Crystal record: SrIrNiP2 (I-4m2)

SrIrNiP2 was modelled from CaIrNiP2 (I-4m2) by replacing Ca by Sr.

We optimised the atoms and lattice with plane-wave PBEsol in our DFT code, keeping the symmetry. For comparison we relaxed it with the hybrid HSE06 (our DFT code).

Computing times, on virtual CPUs of a shared AMD EPYC server
Method | k-points | One run
PBEsol (our DFT code) | 9×9×9 | 34 s on 1 CPU
r2SCAN (our DFT code) | 9×9×9 | 43 s on 1 CPU
OFR2 (VASP) | 9×9×9 | not given
HSE06 (our DFT code) | 7×7×7 | 57 s on 2 CPUs
PBEsol+DMFT (w2dynamics) | 12×12×12 | not given
One run is the wall time to compute the 5-atom cell from scratch, at fixed geometry with those k-points, plus any analysis of its bands, orbitals and charges, which differs between methods. DMFT's k-points and times are for primitive cells, which can have fewer atoms, and one run covers its bands and all the iterations of its loop.

The cell's proportions changed by 22% as it relaxed. The properties listed below are for a state with no moment on Ni. The formation energy's elemental references include orthorhombic P. The plasma energy is the unscreened one, from the bands' slopes on the Fermi surface, which was sampled on a fine grid of its own, and not on the k-mesh. It is not the plasmon's energy, which is shifted by transitions between bands. Among metals that have been measured, Drude fits to optical data mostly come within 10% of such values for simple and noble metals. They are up to about 40% lower for transition metals and their compounds, and lower still for strongly correlated ones. The mean over directions is a root mean square. Spin-orbit coupling can matter with Ir: in tests on metals with 5d elements, it lowered the plasma energy by 5% typically and 17% at most. The product ρλ of resistivity and mean free path follows from the Fermi surface alone, which was sampled on a fine grid of its own, and not on the k-mesh. It assumes one mean free path λ for all electrons, and gives neither ρ nor λ by itself. The smaller it is, the less resistivity a thin film's or wire's surfaces add. As a guide to real films it is rough: among metals that have been measured, fits to resistivity against thickness match it for some, and are larger for most, at times tenfold. The mean over directions is a harmonic one, and can be far from the value in any one direction: here the values in the basal plane and along c differ by a factor of up to 1.9. Spin-orbit coupling can matter with Ir: in tests on W and Pt, it raised ρλ by 10 to 25%. HSE06 tends to make a metal's bands too wide and its moments too large, so a GGA is often nearer to measurement.

{"space_group": "I-4m2 (No. 119)", "abc_angstrom": [3.886, 3.886, 11.472], "angles": [90, 90, 90], "sites": [["P", "4e", 0, 0, 0.3575], ["Sr", "2a", 0, 0, 0], ["Ni", "2c", 0, 0.5, 0.25], ["Ir", "2d", 0.5, 0, 0.25]]}

Formation energy (eV/atom): PBEsol gives −0.808, HSE06 gives −0.810
Volume per atom (Å³): PBEsol gives 17.32, HSE06 gives 17.71
Drude plasma energy (mean over directions), in eV: PBEsol gives 4.36
Resistivity times mean free path, ρλ (mean over directions), in 10⁻¹⁶ Ω m²: PBEsol gives 12.0

It has no band gap in PBEsol. It has none in HSE06 either. Dynamical mean-field theory (PBEsol+DMFT in w2dynamics; U = 8.5 eV and J = 0.93 eV on Ni d; a static U of 2 eV on P p) describes the paramagnet at 600 K. Such results depend on U and J, and some true Mott insulators stay metals. The paramagnet is a Fermi liquid. It has a mass enhancement of 1.1 and no large unscreened d moment.

At 0 K, PBEsol finds almost no stiffness against one strain, though PBEsol in the program VASP finds no imaginary vibration at the zone centre.